Relaxed structures: MnHfAs2O8

One point defect at a time was put into MnHfAs2O8: O vacancy (2-fold site); As vacancy (site 2 of 2). The perfect cell has 36 atoms. Its lattice was held, and the atoms relaxed.

MnHfAs2O8 (I-4m2), spin-polarized, not the ground state, relaxed in r2SCAN:
{"group": "I-4m2", "cell": {"a": 6.751, "c": 6.133}, "sites": [["As", "2b", 0, 0, 0.5], ["As", "2c", 0, 0.5, 0.25], ["Hf", "2d", 0, 0.5, 0.75], ["Mn", "2a", 0, 0, 0], ["O", "8i", 0, 0.192, 0.6745], ["O", "8i", 0, 0.3167, 0.0615]]}

A neutral As vacancy (site 2 of 2) in MnHfAs2O8 (I-4m2), 36-atom cell, spin-polarized, not the ground state, relaxed in r2SCAN (doubtful):
35
Lattice="-6.7505 0 0 0 6.7505 0 -3.3753 3.3753 -9.1992" pbc="T T T"
O -8.605 3.398 -9.1
O -3.544 8.011 -8.875
O -3.515 5.577 -8.736
O -6.723 8.054 -8.194
O -6.731 5.491 -8.079
Hf -6.624 3.373 -7.761
As -3.444 6.86 -7.619
O -4.466 3.332 -7.298
O -8.56 3.337 -6.91
O -8.887 7 -6.545
O -4.664 6.966 -6.442
As -3.262 3.484 -6.124
Mn -6.729 6.794 -6.143
O -6.534 8.855 -5.795
O -6.515 4.61 -5.722
O -3.379 4.953 -5.376
O -3.429 2.291 -4.95
As -6.646 3.324 -4.617
Hf -3.399 6.869 -4.419
O -8.024 6.785 -4.175
O -5.477 6.777 -4.051
O -7.936 3.266 -3.511
O -5.498 3.243 -3.361
O -3.363 4.967 -3.176
Mn -3.387 3.087 -2.994
As -6.796 6.737 -3.025
O -3.378 1.307 -2.775
O -6.832 5.409 -2.001
O -6.841 1.213 -1.852
Hf -6.805 3.345 -1.518
O -2.189 3.314 -1.199
O -4.748 3.332 -1.023
O -2.082 6.769 -0.264
Mn -0.314 6.755 -0.061
As -3.408 3.357 -0.025

A neutral As vacancy (site 2 of 2) in MnHfAs2O8 (I-4m2), 36-atom cell, spin-polarized, not the ground state, relaxed in PBEsol:
35
Lattice="-6.7416 0 0 0 6.7416 0 -3.3708 3.3708 -9.2004" pbc="T T T"
As -6.792 6.711 -9.198
O -3.642 8.001 -8.947
O -3.53 5.58 -8.728
O -6.732 8.088 -8.222
O -6.738 5.483 -8.012
Hf -6.505 3.365 -7.642
As -3.476 6.894 -7.637
O -4.357 3.305 -7.325
O -8.411 3.395 -6.839
O -8.907 7.167 -6.571
O -4.681 7.042 -6.439
As -3.157 3.57 -6.135
Mn -6.766 6.746 -6.131
O -6.444 8.82 -5.78
O -6.339 4.591 -5.677
O -3.313 5.081 -5.487
O -3.427 2.392 -4.93
As -6.585 3.291 -4.591
Hf -3.393 6.961 -4.576
O -8.014 6.752 -4.239
O -5.407 6.747 -3.995
O -7.909 3.247 -3.513
O -5.482 3.145 -3.282
O -3.37 4.721 -3.056
Mn -3.404 3.073 -2.974
As -6.797 6.707 -3.043
O -3.327 1.318 -2.832
O -6.893 5.357 -2.043
O -6.944 1.184 -1.857
Hf -6.829 3.302 -1.514
O -2.216 3.212 -1.199
O -4.788 3.272 -0.971
O -2.099 6.793 -0.222
Mn -0.352 6.693 -0.095
O -5.464 6.75 -0.037

A neutral As vacancy (site 2 of 2) in MnHfAs2O8 (I-4m2), 36-atom cell, spin-polarized, not the ground state, relaxed in r2SCAN+rVV10 (doubtful):
35
Lattice="-6.723 0 0 0 6.723 0 -3.3615 3.3615 -9.1994" pbc="T T T"
O -8.542 3.385 -9.101
O -3.519 7.981 -8.874
O -3.494 5.546 -8.736
O -6.694 8.018 -8.19
O -6.701 5.466 -8.08
Hf -6.607 3.358 -7.777
As -3.424 6.828 -7.618
O -4.461 3.317 -7.299
O -8.532 3.321 -6.906
O -8.843 6.963 -6.54
O -4.647 6.938 -6.445
As -3.262 3.465 -6.122
Mn -6.7 6.764 -6.133
O -6.513 8.817 -5.798
O -6.5 4.604 -5.725
O -3.381 4.929 -5.364
O -3.423 2.272 -4.948
As -6.628 3.315 -4.621
Hf -3.385 6.842 -4.421
O -7.994 6.761 -4.174
O -5.457 6.753 -4.06
O -7.915 3.253 -3.513
O -5.477 3.236 -3.367
O -3.351 4.957 -3.162
Mn -3.376 3.077 -2.988
As -6.767 6.713 -3.025
O -3.368 1.301 -2.764
O -6.798 5.388 -2
O -6.805 1.214 -1.853
Hf -6.774 3.333 -1.52
O -2.17 3.302 -1.197
O -4.723 3.319 -1.032
O -2.069 6.738 -0.277
Mn -0.303 6.727 -0.062
As -3.389 3.341 -0.025
